Relaxed structures: Ge7S2SeTe4

One point defect at a time was put into Ge7S2SeTe4: S vacancy (site 1 of 2); S-on-Ge antisite (site 7 of 7). The perfect cell has 42 atoms. Its lattice was held, and the atoms relaxed.

Ge7S2SeTe4 (Cm), relaxed in PBEsol:
{"group": "Cm", "cell": {"a": 6.968, "b": 4.023, "c": 23.591, "beta": 95.65}, "sites": [["Ge", "2a", 0.0693, 0.5, 0.712], ["Ge", "2a", 0.1412, 0, 0.4328], ["Ge", "2a", 0.2134, 0.5, 0.1423], ["Ge", "2a", 0.2777, 0, 0.8359], ["Ge", "2a", 0.3493, 0.5, 0.5572], ["Ge", "2a", 0.4306, 0, 0.2963], ["Ge", "2a", 0.496, 0.5, 0.989], ["S", "2a", 0.0045, 0.5, 0.5064], ["S", "2a", 0.4313, 0.5, 0.7855], ["Se", "2a", 0.2925, 0.5, 0.3744], ["Te", "2a", 0.0768, 0, 0.2282], ["Te", "2a", 0.142, 0.5, 0.9213], ["Te", "2a", 0.2161, 0, 0.644], ["Te", "2a", 0.3593, 0, 0.0747]]}

A neutral S vacancy (site 1 of 2) in Ge7S2SeTe4 (Cm), 42-atom cell, relaxed in PBEsol:
41
Lattice="0 6.9675 0 6.0341 -3.4838 0 -2.0114 -1.1613 -23.4761" pbc="T T T"
Te 4.053 -2.306 -21.747
Te 2.04 1.179 -21.747
Te 0.008 4.65 -21.738
Ge 0.019 0.02 -20.142
Ge 4.044 0.012 -20.116
Ge 2.038 3.49 -20.142
Te 2.02 -1.156 -18.147
Te 0.024 2.329 -18.127
Te 4.041 2.34 -18.127
Ge 4.03 -2.302 -16.524
Ge 2.033 1.158 -16.524
Ge -0.009 4.64 -16.502
Se -0.026 0.029 -14.689
Se 4.087 0.037 -14.721
Se 2.023 3.446 -14.689
Ge 0 2.347 -13.332
Ge 4.044 2.31 -13.332
Ge 1.929 -1.209 -13.247
S 3.948 -2.311 -11.575
S 1.984 1.09 -11.575
S 0.164 4.74 -11.622
Ge 0.045 -0.001 -10.356
Ge 2.032 3.523 -10.356
Ge 3.849 -0.1 -10.337
Te 2.016 -1.159 -8.374
Te 0.004 2.297 -8.289
Te 4.003 2.339 -8.289
Ge 4.027 -2.344 -6.765
Ge 1.995 1.175 -6.765
Ge -0.02 4.633 -6.433
S -0.033 -0.179 -5.009
S 1.84 3.545 -5.009
Ge 4.31 1.874 -4.064
Ge -0.245 2.796 -4.064
Ge 1.871 -1.242 -3.86
Te 4.057 -2.317 -1.862
Te 2.033 1.188 -1.862
Te 0.036 4.666 -1.921
Ge 3.918 -0.06 -0.281
Ge 0.059 0.137 -0.251
Ge 2.16 3.467 -0.251

A neutral S-on-Ge antisite (site 7 of 7) in Ge7S2SeTe4 (Cm), 42-atom cell, relaxed in PBEsol:
42
Lattice="0 6.9675 0 6.0341 -3.4838 0 -2.0114 -1.1613 -23.4761" pbc="T T T"
Te 4.106 -2.339 -21.859
Te 0.11 4.654 -21.865
Te 2.111 1.176 -21.826
S 3.671 0.148 -20.297
Ge -0.118 0.042 -19.967
Ge 1.871 3.543 -19.947
Te -0.03 2.335 -18.229
Te 4.044 2.35 -18.185
Te 1.973 -1.23 -18.092
Ge -0.062 4.728 -16.466
Ge 3.856 -2.419 -16.42
Ge 1.822 1.197 -16.445
Se 0.092 -0.026 -14.805
Se 2.091 3.402 -14.792
Se 4.049 -0.032 -14.696
Ge 1.934 -1.097 -13.264
Ge 3.865 2.207 -13.241
Ge -0.176 2.379 -13.164
S 2.162 1.067 -11.722
S 0.109 4.546 -11.684
S 4.166 -2.277 -11.647
Ge 3.936 -0.01 -10.305
Ge -0.151 0.076 -10.258
Ge 1.854 3.528 -10.287
Te 2.11 -1.202 -8.438
Te 0.101 2.293 -8.428
Te 4.12 2.303 -8.403
Ge 3.937 -2.359 -6.684
Ge 1.936 1.138 -6.671
Ge -0.073 4.682 -6.631
S 0.201 -0.095 -5.173
S 2.223 3.435 -5.172
S 4.237 0.039 -5.123
Ge 1.955 -1.125 -3.749
Ge -0.061 2.415 -3.728
Ge 3.941 2.361 -3.75
Te 4.177 -2.318 -1.903
Te 2.145 1.143 -1.925
Te 0.136 4.637 -1.942
Ge 1.924 3.544 -0.176
Ge 3.953 -0.03 -0.117
Ge 0 0.107 -0.1
